Crystal record: ZnPbP2 (Aem2)

ZnPbP2 was built from ZnGeP2 (I-42d) by rearranging the Zn and Ge atoms into a pattern of space group Aem2, then replacing Ge by Pb.

r2SCAN: meta-GGA DFT (VASP), gave the structure
HSE06: hybrid DFT (VASP), at the r2SCAN geometry
PBEsol: plane-wave DFT (VASP), relaxed for itself
PET-OMat-S: machine-learned potential, relaxed for itself

Computing times, on virtual CPUs of a shared Intel Xeon server
Method | k-points | One run
r2SCAN (VASP) | 4×4×4 | not given
r2SCAN (GPAW) | 4×4×4 | 59 min on 8 CPUs
PBEsol (VASP) | 4×4×4 | not given
mBJ (VASP) | 4×4×4 | not given
LMBJ (VASP) | 4×4×4 | not given
HSE06 (VASP) | 3×3×2 | not given
PET-OMat-S | n/a | under 1 s on 1 CPU
One run is the wall time to compute the 16-atom cell from scratch, at fixed geometry with those k-points, plus any analysis of its bands, orbitals and charges, which differs between methods.

Spin-orbit coupling is left out of the properties listed below, though the crystal holds Pb. The formation energy's elemental references include orthorhombic P.

data_ZnPbP2
_symmetry_space_group_name_H-M 'Aem2'
_symmetry_Int_Tables_number 39
_cell_length_a 8.141
_cell_length_b 8.145
_cell_length_c 11.536
_cell_angle_alpha 90
_cell_angle_beta 90
_cell_angle_gamma 90
loop_
_atom_site_label
_atom_site_fract_x
_atom_site_fract_y
_atom_site_fract_z
P1 0.7269 0.0184 0.3759
P2 0.014 0.25 0.6374
P3 0.522 0.25 0.1131
Zn1 0.7375 0.25 0.2496
Zn2 0.5 0 0.0097
Pb1 0 0 0.4929
Pb2 0.2725 0.25 0.2498

Zn has 4 P at 2.36 to 2.41 Å.

Property | Method and value
Band gap (eV) | r2SCAN gives 0.00, HSE06 gives 0.35, PBEsol gives 0.00
Formation energy (eV/atom) | r2SCAN gives −0.058, PBEsol gives 0.048, PET-OMat-S gives 0.011
Volume per atom (Å³) | r2SCAN gives 23.91, PBEsol gives 23.55, PET-OMat-S gives 24.61
Bulk modulus (GPa) | PET-OMat-S gives 55

It has no band gap in r2SCAN.

At 0 K, PET-OMat-S finds no imaginary vibration at the zone centre.